Relaxed structures: CoPt2Cu2

Films of CoPt2Cu2 with (10-11) faces were cut to different thicknesses. Each has the bulk's composition, and bare surfaces. Indices refer to the conventional cell of the ordered crystal (R-3m). The in-plane lattice was held at the bulk's, and all atoms relaxed.

CoPt2Cu2 (R-3m), spin-polarized, relaxed in r2SCAN:
{"group": "R-3m", "cell": {"a": 2.688, "c": 31.666}, "sites": [["Co", "3b", 0, 0, 0.5], ["Cu", "6c", 0, 0, 0.3026], ["Pt", "6c", 0, 0, 0.0997]]}

The (10-11) surface of CoPt2Cu2 (R-3m), 4.6 Å film, spin-polarized, relaxed in PBEsol:
10
Lattice="10.5889 -0.0025 0 -0.336 2.6488 0 0 0 17.1488" pbc="T T F"
Pt 7.103 2.247 6.658
Cu 0.784 1.445 7.184
Co 5.351 0.679 7.572
Cu 9.308 2.526 7.911
Pt 3.115 1.741 8.111
Pt 7.473 0.948 9.038
Cu 1.28 0.162 9.238
Co 5.237 2.01 9.577
Cu 9.805 1.244 9.965
Pt 3.485 0.442 10.491

The (10-11) surface of CoPt2Cu2 (R-3m), 4.6 Å film, spin-polarized, relaxed in r2SCAN:
10
Lattice="10.6681 -0.0018 0 -0.3383 2.6672 0 0 0 17.1488" pbc="T T F"
Pt 7.121 2.258 6.628
Cu 0.777 1.454 7.198
Co 5.37 0.681 7.506
Cu 9.372 2.544 7.896
Pt 3.129 1.752 8.129
Pt 7.538 0.956 9.02
Cu 1.296 0.164 9.252
Co 5.297 2.027 9.642
Cu 9.891 1.255 9.951
Pt 3.547 0.45 10.52

The (10-11) surface of CoPt2Cu2 (R-3m), 6.9 Å film, spin-polarized, relaxed in PBEsol:
15
Lattice="10.5889 -0.0025 0 -0.336 2.6488 0 0 0 19.4533" pbc="T T F"
Pt 7.045 2.239 6.607
Cu 0.817 1.449 7.195
Co 5.33 0.676 7.616
Cu 9.342 2.531 7.925
Pt 3.116 1.741 8.157
Pt 7.52 0.954 8.919
Cu 1.193 0.151 9.26
Co 5.294 2.017 9.727
Cu 9.731 1.234 10.193
Pt 3.404 0.432 10.534
Pt 7.472 2.294 11.296
Cu 1.246 1.504 11.528
Co 5.594 0.71 11.838
Cu 9.771 2.585 12.258
Pt 3.543 1.795 12.847

The (10-11) surface of CoPt2Cu2 (R-3m), 6.9 Å film, spin-polarized, relaxed in r2SCAN:
15
Lattice="10.6681 -0.0018 0 -0.3383 2.6672 0 0 0 19.4533" pbc="T T F"
Pt 7.1 2.256 6.558
Cu 0.817 1.459 7.196
Co 5.36 0.68 7.563
Cu 9.416 2.549 7.918
Pt 3.126 1.752 8.174
Pt 7.572 0.96 8.89
Cu 1.196 0.152 9.267
Co 5.334 2.032 9.727
Cu 9.81 1.244 10.187
Pt 3.434 0.436 10.563
Pt 7.541 2.312 11.28
Cu 1.251 1.514 11.535
Co 5.645 0.716 11.89
Cu 9.851 2.605 12.257
Pt 3.568 1.808 12.895

The (10-11) surface of CoPt2Cu2 (R-3m), 9.2 Å film, spin-polarized, relaxed in PBEsol:
20
Lattice="10.5889 -0.0025 0 -0.336 2.6488 0 0 0 21.7577" pbc="T T F"
Pt 7.021 2.236 6.581
Cu 0.831 1.451 7.231
Co 5.317 0.674 7.629
Cu 9.354 2.532 7.926
Pt 3.113 1.741 8.211
Pt 7.526 0.955 8.867
Cu 1.198 0.152 9.306
Co 5.295 2.017 9.74
Cu 9.734 1.235 10.225
Pt 3.439 0.436 10.573
Pt 7.485 2.295 11.185
Cu 1.19 1.497 11.533
Co 5.628 0.714 12.017
Cu 9.726 2.579 12.452
Pt 3.397 1.777 12.891
Pt 7.811 0.991 13.546
Cu 1.57 0.199 13.832
Co 5.607 2.057 14.129
Cu 10.093 1.28 14.527
Pt 3.903 0.495 15.177

The (10-11) surface of CoPt2Cu2 (R-3m), 9.2 Å film, spin-polarized, relaxed in r2SCAN:
20
Lattice="10.6681 -0.0018 0 -0.3383 2.6672 0 0 0 21.7577" pbc="T T F"
Pt 7.062 2.251 6.535
Cu 0.828 1.46 7.221
Co 5.344 0.678 7.55
Cu 9.427 2.551 7.92
Pt 3.13 1.752 8.21
Pt 7.57 0.96 8.834
Cu 1.196 0.152 9.299
Co 5.329 2.031 9.752
Cu 9.81 1.244 10.222
Pt 3.461 0.439 10.585
Pt 7.545 2.312 11.172
Cu 1.196 1.507 11.535
Co 5.676 0.72 12.006
Cu 9.809 2.599 12.459
Pt 3.435 1.791 12.924
Pt 7.875 0.999 13.547
Cu 1.579 0.2 13.838
Co 5.662 2.073 14.208
Cu 10.177 1.291 14.537
Pt 3.943 0.5 15.222
